Relaxed structures: In2GeSiO7

One point defect at a time was put into In2GeSiO7: Si vacancy; Ge vacancy; Si-on-Ge antisite. The perfect cell has 44 atoms. Its lattice was held, and the atoms relaxed.

In2GeSiO7 (Cm), relaxed in HSE06:
{"group": "Cm", "cell": {"a": 6.64, "b": 8.75, "c": 4.835, "beta": 102.72}, "sites": [["Ge", "2a", 0.2301, 0.5, 0.4055], ["In", "4b", 0.0021, 0.1919, 0.9997], ["O", "2a", 0.0945, 0, 0.2984], ["O", "2a", 0.3916, 0.5, 0.7414], ["O", "2a", 0.4868, 0, 0.4803], ["O", "4b", 0.2409, 0.3335, 0.2103], ["O", "4b", 0.2676, 0.1537, 0.7821], ["Si", "2a", 0.2757, 0, 0.5903]]}

A neutral Si vacancy in In2GeSiO7 (Cm), 44-atom cell, spin-polarized, relaxed in HSE06:
43
Lattice="4.6924 -4.3748 4.411 4.6924 4.3748 4.411 -3.8658 0 9.7155" pbc="T T T"
O 3.359 -2.187 3.344
O 0.94 -0.838 3.602
In 2.946 -0.407 4.444
In -0.388 0.53 4.688
O 4.944 -3.624 5.359
O 4.944 -0.751 5.359
O 1.672 0.757 5.567
O 2.436 -2.187 5.905
Ge 5.4 -2.187 6.247
Ge 2.014 2.187 6.531
O 3.746 2.187 6.702
O 1.631 -2.187 6.834
Si 5.282 2.187 7.153
O 4.893 -2.187 7.876
O 5.633 0.838 8.013
O 2.458 -3.788 8.196
O 2.458 -0.587 8.196
O 1.413 2.187 8.167
O -0.984 0.85 8.566
In 7.639 0.407 8.855
In 4.304 -0.53 9.099
In 1.077 0.372 9.246
In -2.216 -0.493 9.672
O 6.365 -0.757 9.978
O 3.19 0.687 10.426
O 3.19 3.688 10.426
O 4.175 -2.187 10.619
O -0.204 -0.707 10.558
O 1.042 2.187 10.885
Ge 2.887 2.187 11.152
Ge 0.14 -2.187 11.429
O 1.838 -2.187 11.72
Si 3.409 -2.187 12.058
Si 0.062 2.187 12.227
O 3.024 2.187 12.879
O 3.708 -0.85 12.977
O 0.392 0.865 13.106
O 0.392 3.51 13.106
In 5.769 -0.372 13.657
In 2.476 0.493 14.083
O 4.489 0.707 14.969
O 2.234 2.187 15.441
O 3.286 -2.187 15.998

A neutral Si vacancy in In2GeSiO7 (Cm), 44-atom cell, spin-polarized, relaxed in r2SCAN:
43
Lattice="4.6886 -4.3637 4.3983 4.6886 4.3637 4.3983 -3.8968 0 9.724" pbc="T T T"
O 3.369 -2.182 3.339
O 0.929 -0.833 3.594
In 2.939 -0.422 4.476
In -0.387 0.522 4.692
O 4.945 -3.627 5.366
O 4.945 -0.737 5.366
O 1.645 0.748 5.583
O 2.507 -2.182 5.875
Ge 5.389 -2.182 6.247
Ge 1.998 2.182 6.536
O 3.736 2.182 6.663
O 1.667 -2.182 6.838
Si 5.272 2.182 7.129
O 4.887 -2.182 7.879
O 5.618 0.833 7.992
O 2.445 -3.788 8.157
O 2.445 -0.575 8.157
O 1.415 2.182 8.181
O -1.011 0.844 8.549
In 7.628 0.422 8.874
In 4.302 -0.522 9.091
In 1.046 0.362 9.247
In -2.254 -0.487 9.669
O 6.334 -0.748 9.982
O 3.13 0.672 10.398
O 3.13 3.692 10.398
O 4.149 -2.182 10.601
O -0.242 -0.694 10.562
O 1.004 2.182 10.886
Ge 2.853 2.182 11.137
Ge 0.096 -2.182 11.43
O 1.804 -2.182 11.675
Si 3.37 -2.182 12.032
Si 0.024 2.182 12.234
O 3.678 -0.844 12.948
O 3.023 2.182 12.862
O 0.359 0.856 13.112
O 0.359 3.507 13.112
In 5.735 -0.362 13.645
In 2.435 0.487 14.067
O 4.447 0.694 14.961
O 2.206 2.182 15.431
O 3.246 -2.182 15.985

A neutral Ge vacancy in In2GeSiO7 (Cm), 44-atom cell, spin-polarized, relaxed in HSE06:
43
Lattice="4.6924 -4.3748 4.411 4.6924 4.3748 4.411 -3.8658 0 9.7155" pbc="T T T"
O 3.299 -2.187 3.255
O 0.868 -0.846 3.603
In 3.047 -0.495 4.52
In -0.32 0.525 4.759
O 5.063 -3.629 5.344
O 5.063 -0.745 5.344
O 6.036 2.187 5.682
O 1.631 0.41 5.76
O 2.877 -2.187 5.978
Ge 5.384 -2.187 6.279
O 3.744 2.187 6.457
O 0.492 -2.187 6.932
Si 5.269 2.187 7.135
Si 2.032 -2.187 7.388
O 4.861 -2.187 7.937
O 5.56 0.846 8.014
O 1.812 2.187 8.189
O 2.347 -3.5 8.309
O 2.347 -0.874 8.309
O -0.904 0.848 8.477
In 7.74 0.495 8.931
In 4.373 -0.525 9.17
In 1.102 0.509 9.345
In -2.204 -0.501 9.592
O 6.324 -0.41 10.171
O 3.097 0.731 10.259
O 3.097 3.644 10.259
O -0.191 -0.742 10.464
O 4.147 -2.187 10.57
O 0.896 2.187 10.797
Ge 3.461 2.187 11.141
Ge 0.148 -2.187 11.379
O 1.83 -2.187 11.772
O -1.453 2.187 11.786
Si 3.414 -2.187 12.012
Si 0.09 2.187 12.22
O 2.87 2.187 12.776
O 3.789 -0.848 12.888
O 0.408 0.84 13.106
O 0.408 3.535 13.106
In 5.794 -0.509 13.756
In 2.489 0.501 14.003
O 4.501 0.742 14.875

A neutral Ge vacancy in In2GeSiO7 (Cm), 44-atom cell, spin-polarized, relaxed in PBEsol:
43
Lattice="4.6332 -4.3832 4.4149 4.6332 4.3832 4.4149 -3.8776 0 9.7892" pbc="T T T"
O 3.223 -2.192 3.258
O 0.791 -0.837 3.577
In 2.974 -0.475 4.492
In -0.274 0.532 4.835
O 4.961 -3.67 5.336
O 4.961 -0.713 5.336
O 5.82 2.192 5.671
O 1.647 0.371 5.809
O 2.961 -2.192 6.049
Ge 5.208 -2.192 6.277
O 3.423 2.192 6.678
O 0.508 -2.192 6.875
Si 5.05 2.192 7.135
Si 2.031 -2.192 7.424
O 4.874 -2.192 8.004
O 5.424 0.837 7.992
O 1.846 2.192 8.218
O 2.327 -3.503 8.371
O 2.327 -0.88 8.371
O -0.904 0.834 8.535
In 7.607 0.475 8.907
In 4.359 -0.532 9.25
In 1.074 0.492 9.389
In -2.248 -0.504 9.657
O 6.28 -0.371 10.224
O 3.035 0.699 10.344
O 3.035 3.684 10.344
O -0.254 -0.73 10.544
O 4.12 -2.192 10.647
O 0.891 2.192 10.826
Ge 3.387 2.192 11.2
Ge 0.083 -2.192 11.455
O 1.774 -2.192 11.841
Si 3.363 -2.192 12.087
Si -0.001 2.192 12.224
O 2.853 2.192 12.866
O 3.729 -0.834 12.95
O 0.335 0.837 13.115
O 0.335 3.546 13.115
In 5.707 -0.492 13.804
In 2.385 0.504 14.072
O 4.38 0.73 14.959
O 3.107 -2.192 16.127

A neutral Ge vacancy in In2GeSiO7 (Cm), 44-atom cell, spin-polarized, relaxed in r2SCAN:
43
Lattice="4.6886 -4.3637 4.3983 4.6886 4.3637 4.3983 -3.8968 0 9.724" pbc="T T T"
O 3.311 -2.182 3.253
O 0.859 -0.842 3.593
In 3.029 -0.48 4.51
In -0.322 0.519 4.767
O 5.043 -3.631 5.341
O 5.043 -0.733 5.341
O 5.998 2.182 5.664
O 1.615 0.391 5.78
O 2.869 -2.182 5.972
Ge 5.369 -2.182 6.267
O 3.69 2.182 6.463
O 0.477 -2.182 6.928
Si 5.222 2.182 7.114
Si 2.02 -2.182 7.379
O 4.88 -2.182 7.935
O 5.548 0.842 7.992
O 1.826 2.182 8.172
O 2.344 -3.491 8.304
O 2.344 -0.873 8.304
O -0.922 0.84 8.473
In 7.717 0.48 8.909
In 4.366 -0.519 9.165
In 1.083 0.501 9.332
In -2.238 -0.492 9.597
O 6.304 -0.391 10.178
O 3.073 0.72 10.265
O 3.073 3.644 10.265
O -0.225 -0.733 10.472
O 4.155 -2.182 10.567
O 0.875 2.182 10.779
Ge 3.438 2.182 11.141
Ge 0.124 -2.182 11.384
O 1.816 -2.182 11.738
Si 3.398 -2.182 11.998
Si 0.055 2.182 12.195
O 2.851 2.182 12.777
O 3.766 -0.84 12.872
O 0.375 0.834 13.084
O 0.375 3.53 13.084
In 5.772 -0.501 13.731
In 2.45 0.492 13.996
O 4.463 0.733 14.87
O 3.204 -2.182 16.141

A neutral Si-on-Ge antisite in In2GeSiO7 (Cm), 44-atom cell, relaxed in HSE06:
44
Lattice="4.6924 -4.3748 4.411 4.6924 4.3748 4.411 -3.8658 0 9.7155" pbc="T T T"
O 3.324 -2.187 3.274
O 0.949 -0.838 3.67
In 3.012 -0.489 4.54
In -0.273 0.532 4.777
O 5.039 -3.647 5.378
O 5.039 -0.728 5.378
O 1.797 0.842 5.649
O 6.093 2.187 5.736
O 2.816 -2.187 5.948
Ge 5.387 -2.187 6.275
Si 2.169 2.187 6.514
O 3.758 2.187 6.799
O 0.468 -2.187 6.966
Si 5.328 2.187 7.189
Si 2.02 -2.187 7.383
O 4.8 -2.187 7.91
O 1.481 2.187 7.997
O 5.641 0.838 8.081
O 2.347 -3.53 8.261
O 2.347 -0.845 8.261
O -0.948 0.84 8.48
In 7.705 0.489 8.951
In 4.419 -0.532 9.188
In 1.095 0.522 9.328
In -2.219 -0.509 9.602
O 6.489 -0.842 10.06
O 3.11 0.736 10.221
O 3.11 3.639 10.221
O -0.192 -0.739 10.447
O 4.092 -2.187 10.55
O 0.896 2.187 10.774
Ge 3.445 2.187 11.131
Ge 0.122 -2.187 11.376
O 1.811 -2.187 11.746
O -1.451 2.187 11.781
Si 3.387 -2.187 12.022
Si 0.096 2.187 12.216
O 2.835 2.187 12.76
O 3.744 -0.84 12.891
O 0.405 0.843 13.109
O 0.405 3.532 13.109
In 5.787 -0.522 13.739
In 2.473 0.509 14.013
O 4.5 0.739 14.858

A neutral Si-on-Ge antisite in In2GeSiO7 (Cm), 44-atom cell, relaxed in PBEsol:
44
Lattice="4.6332 -4.3832 4.4149 4.6332 4.3832 4.4149 -3.8776 0 9.7892" pbc="T T T"
O 3.266 -2.192 3.306
O 0.935 -0.827 3.688
In 2.96 -0.476 4.558
In -0.295 0.53 4.811
O 4.955 -3.691 5.41
O 4.955 -0.693 5.41
O 1.74 0.828 5.698
O 2.836 -2.192 5.989
Ge 5.265 -2.192 6.287
Si 2.113 2.192 6.552
O 3.718 2.192 6.783
Si 5.286 2.192 7.206
Si 1.972 -2.192 7.402
O 4.774 -2.192 7.966
O 5.568 0.827 8.103
O 1.447 2.192 8.055
O 2.292 -3.543 8.286
O 2.292 -0.841 8.286
O -0.973 0.833 8.519
In 7.593 0.476 8.973
In 4.338 -0.53 9.226
In 1.039 0.515 9.373
In -2.25 -0.496 9.658
O 6.373 -0.828 10.113
O 3.018 0.705 10.285
O 3.018 3.678 10.285
O -0.254 -0.707 10.53
O 4.015 -2.192 10.589
O 0.901 2.192 10.848
Ge 3.32 2.192 11.177
O 5.071 2.192 11.319
Ge 0.004 -2.192 11.447
O 1.713 -2.192 11.807
Si 3.296 -2.192 12.064
Si 0.037 2.192 12.269
O 3.66 -0.833 12.934
O 2.797 2.192 12.85
O 0.34 0.841 13.175
O 0.34 3.542 13.175
In 5.672 -0.515 13.788
In 2.383 0.496 14.073
O 4.379 0.707 14.944
O 2.2 2.192 15.54
O 3.14 -2.192 16.172

A neutral Si-on-Ge antisite in In2GeSiO7 (Cm), 44-atom cell, relaxed in r2SCAN:
44
Lattice="4.6886 -4.3637 4.3983 4.6886 4.3637 4.3983 -3.8968 0 9.724" pbc="T T T"
O 3.327 -2.182 3.272
O 0.946 -0.832 3.658
In 3.002 -0.48 4.531
In -0.286 0.523 4.778
O 5.024 -3.65 5.379
O 5.024 -0.714 5.379
O 1.777 0.834 5.655
O 6.088 2.182 5.715
O 2.81 -2.182 5.938
Ge 5.373 -2.182 6.266
Si 2.154 2.182 6.515
O 3.747 2.182 6.78
O 0.455 -2.182 6.946
Si 5.319 2.182 7.165
Si 2.007 -2.182 7.368
O 4.803 -2.182 7.907
O 1.471 2.182 7.999
O 5.634 0.832 8.057
O 2.337 -3.525 8.245
O 2.337 -0.838 8.245
O -0.966 0.832 8.472
In 7.691 0.48 8.929
In 4.403 -0.523 9.177
In 1.072 0.514 9.324
In -2.249 -0.498 9.606
O 6.465 -0.834 10.054
O 3.082 0.724 10.226
O 3.082 3.639 10.226
O 4.066 -2.182 10.534
O -0.224 -0.727 10.459
O 0.872 2.182 10.767
Ge 3.421 2.182 11.128
Ge 0.088 -2.182 11.382
O 1.781 -2.182 11.742
O -1.485 2.182 11.757
Si 3.361 -2.182 12.004
Si 0.062 2.182 12.202
O 2.82 2.182 12.761
O 3.723 -0.832 12.87
O 0.374 0.837 13.097
O 0.374 3.526 13.097
In 5.761 -0.514 13.723
In 2.439 0.498 14.004
O 4.464 0.727 14.857
